ScTiN (Pnma)

The starting structure is a calculated one from the Alexandria database (agm001006739).

Method
The geometry is from r2SCAN (our DFT code, 500 eV cutoff) under symmetry constraints. Single-point runs followed with the hybrid HSE06 (our DFT code). Values from PBEsol (our DFT code) and the machine-learned potential PET-OMat-S follow a separate relaxation.

Computing times, on virtual CPUs of a shared AMD EPYC server
Method | k-points | One run
r2SCAN (our DFT code) | 6×11×3 | 58 s on 1 CPU
r2SCAN (VASP) | 6×11×3 | not given
PBEsol (our DFT code) | 6×11×3 | 45 s on 1 CPU
MS-PBEl (VASP) | 6×11×3 | not given
r2SCAN (our DFT code, second run) | 6×11×3 | 44 s on 1 CPU
HSE06 (our DFT code) | 6×10×3 | 59 s on 6 CPUs
PET-OMat-S | n/a | under 1 s on 1 CPU
One run is the wall time to compute the 12-atom cell from scratch, at fixed geometry with those k-points, plus any analysis of its bands, orbitals and charges, which differs between methods.

HSE06 tends to make a metal's bands too wide and its moments too large, so a GGA is often nearer to measurement. The density of states is a broadened average over interpolated bands, and can be 20% or more from the value at the Fermi level itself.

Structure
The crystal is orthorhombic (Pnma). Its primitive cell in extended XYZ format, in Å:
12
Lattice="5.3388 0 0 0 3.1561 0 0 0 10.162" pbc="T T T"
N 3.961 0.789 10.131
N 1.378 2.367 0.031
N 4.047 2.367 5.05
N 1.292 0.789 5.112
Sc 3.116 0.789 6.332
Sc 2.223 2.367 3.83
Sc 4.892 2.367 1.251
Sc 0.447 0.789 8.911
Ti 4.908 0.789 4.003
Ti 0.431 2.367 6.159
Ti 3.1 2.367 9.084
Ti 2.239 0.789 1.078

Properties
Formation energy (eV/atom): r2SCAN gives −1.376, PBEsol gives −1.354, PET-OMat-S gives −1.255
Volume per atom (Å³): r2SCAN gives 14.27, PBEsol gives 13.94, PET-OMat-S gives 14.30
Density of states within 0.4 eV of E_F (states/eV per atom): r2SCAN gives 0.73, HSE06 gives 0.51, PBEsol gives 0.78
Highest phonon at Γ (cm⁻¹): PBEsol gives 591, PET-OMat-S gives 567

It has no band gap in r2SCAN, and the states at the Fermi level are mainly Ti d and Sc d. It has none in HSE06 either.

Stability
At 0 K, PBEsol finds almost no stiffness against one strain.